Relaxed structures: Rh8Cu

Hydrostatic pressure was applied to Rh8Cu. The atoms and the lattice relaxed at each pressure.

Rh8Cu (I4/mmm), relaxed in vdW-DF2 (VASP):
{"group": "I4/mmm", "cell": {"a": 8.338, "c": 3.938}, "sites": [["Cu", "2a", 0, 0, 0], ["Rh", "8h", 0.1677, 0.1677, 0.5], ["Rh", "8i", 0, 0.3331, 0]]}

Rh8Cu (I4/mmm), at 4 GPa, relaxed in r2SCAN (VASP):
{"group": "I4/mmm", "cell": {"a": 7.998, "c": 3.776}, "sites": [["Cu", "2a", 0, 0, 0], ["Rh", "8h", 0.1676, 0.1676, 0.5], ["Rh", "8i", 0, 0.3331, 0]]}

Rh8Cu (I4/mmm), at 4 GPa, relaxed in PBEsol (GPAW):
{"group": "I4/mmm", "cell": {"a": 7.972, "c": 3.763}, "sites": [["Cu", "2a", 0, 0, 0], ["Rh", "8h", 0.1676, 0.1676, 0.5], ["Rh", "8i", 0, 0.3333, 0]]}

Rh8Cu (I4/mmm), at 4 GPa, relaxed in vdW-DF2 (VASP):
{"group": "I4/mmm", "cell": {"a": 8.279, "c": 3.91}, "sites": [["Cu", "2a", 0, 0, 0], ["Rh", "8h", 0.1674, 0.1674, 0.5], ["Rh", "8i", 0, 0.333, 0]]}

Rh8Cu (I4/mmm), at 8 GPa, relaxed in r2SCAN (VASP):
{"group": "I4/mmm", "cell": {"a": 7.961, "c": 3.759}, "sites": [["Cu", "2a", 0, 0, 0], ["Rh", "8h", 0.1674, 0.1674, 0.5], ["Rh", "8i", 0, 0.333, 0]]}

Rh8Cu (I4/mmm), at 8 GPa, relaxed in PBEsol (GPAW):
{"group": "I4/mmm", "cell": {"a": 7.936, "c": 3.747}, "sites": [["Cu", "2a", 0, 0, 0], ["Rh", "8h", 0.1674, 0.1674, 0.5], ["Rh", "8i", 0, 0.3332, 0]]}

Rh8Cu (I4/mmm), at 8 GPa, relaxed in vdW-DF2 (VASP):
{"group": "I4/mmm", "cell": {"a": 8.226, "c": 3.885}, "sites": [["Cu", "2a", 0, 0, 0], ["Rh", "8h", 0.1671, 0.1671, 0.5], ["Rh", "8i", 0, 0.3329, 0]]}

Rh8Cu (I4/mmm), at 12 GPa, relaxed in r2SCAN (VASP):
{"group": "I4/mmm", "cell": {"a": 7.927, "c": 3.743}, "sites": [["Cu", "2a", 0, 0, 0], ["Rh", "8h", 0.1672, 0.1672, 0.5], ["Rh", "8i", 0, 0.3329, 0]]}

Rh8Cu (I4/mmm), at 12 GPa, relaxed in PBEsol (GPAW):
{"group": "I4/mmm", "cell": {"a": 7.903, "c": 3.731}, "sites": [["Cu", "2a", 0, 0, 0], ["Rh", "8h", 0.1673, 0.1673, 0.5], ["Rh", "8i", 0, 0.3331, 0]]}

Rh8Cu (I4/mmm), at 12 GPa, relaxed in vdW-DF2 (VASP):
{"group": "I4/mmm", "cell": {"a": 8.178, "c": 3.863}, "sites": [["Cu", "2a", 0, 0, 0], ["Rh", "8h", 0.1669, 0.1669, 0.5], ["Rh", "8i", 0, 0.3327, 0]]}

Rh8Cu (I4/mmm), at 16 GPa, relaxed in r2SCAN (VASP):
{"group": "I4/mmm", "cell": {"a": 7.895, "c": 3.728}, "sites": [["Cu", "2a", 0, 0, 0], ["Rh", "8h", 0.1671, 0.1671, 0.5], ["Rh", "8i", 0, 0.3328, 0]]}

Rh8Cu (I4/mmm), at 16 GPa, relaxed in PBEsol (GPAW):
{"group": "I4/mmm", "cell": {"a": 7.872, "c": 3.717}, "sites": [["Cu", "2a", 0, 0, 0], ["Rh", "8h", 0.1672, 0.1672, 0.5], ["Rh", "8i", 0, 0.333, 0]]}

Rh8Cu (I4/mmm), at 16 GPa, relaxed in vdW-DF2 (VASP):
{"group": "I4/mmm", "cell": {"a": 8.135, "c": 3.842}, "sites": [["Cu", "2a", 0, 0, 0], ["Rh", "8h", 0.1668, 0.1668, 0.5], ["Rh", "8i", 0, 0.3326, 0]]}
